Tetragonal Y2Ni3TlGe4 from first principles

Y2Ni3TlGe4 was derived from Y2Ni3AlGe4 (P-4m2) by replacing Al by Tl.

Structure relaxed by r2SCAN in our DFT code. Relaxed separately: the hybrid HSE06 (our DFT code), PBEsol (our DFT code) and the machine-learned potential MACE-MPA-0.

Computing times, on virtual CPUs of a shared AMD EPYC server
Method | k-points | One run
r2SCAN (our DFT code) | 8×8×3 | 76 s on 1 CPU
r2SCAN (GPAW) | 8×8×3 | not given
PBEsol (our DFT code) | 8×8×3 | 45 s on 1 CPU
r2SCAN+rVV10 (our DFT code) | 8×8×3 | 53 s on 1 CPU
HSE06 (our DFT code) | 8×8×3 | 82 s on 6 CPUs
MACE-MPA-0 | n/a | under 1 s on 1 CPU
One run is the wall time to compute the 10-atom cell from scratch, at fixed geometry with those k-points, plus any analysis of its bands, orbitals and charges, which differs between methods.

The properties listed below are for a state with no moment on Ni. HSE06 tends to make a metal's bands too wide and its moments too large, so a GGA is often nearer to measurement. The density of states is a broadened average over interpolated bands, and can be 20% or more from the value at the Fermi level itself.

Property | Method and value
Formation energy (eV/atom) | r2SCAN gives −0.508, HSE06 gives −0.557, PBEsol gives −0.554, MACE-MPA-0 gives −0.477
Volume per atom (Å³) | r2SCAN gives 17.40, HSE06 gives 17.29, PBEsol gives 17.06, MACE-MPA-0 gives 17.91
Density of states at E_F (states/eV per atom) | r2SCAN gives 0.33, HSE06 gives 0.26, PBEsol gives 0.35
Highest phonon at Γ (cm⁻¹) | PBEsol gives 297, MACE-MPA-0 gives 276

It has no band gap in r2SCAN. It has none in HSE06 either.

At 0 K, PBEsol finds almost no stiffness against one strain.

{"space_group": "P-4m2 (No. 115)", "abc_angstrom": [4.112, 4.112, 10.292], "angles": [90, 90, 90], "sites": [["Tl", "1b", 0.5, 0.5, 0], ["Ni", "1a", 0, 0, 0], ["Ni", "2g", 0.5, 0, 0.3858], ["Ge", "1c", 0.5, 0.5, 0.5], ["Ge", "1d", 0, 0, 0.5], ["Ge", "2g", 0.5, 0, 0.1642], ["Y", "2g", 0, 0.5, 0.2706]]}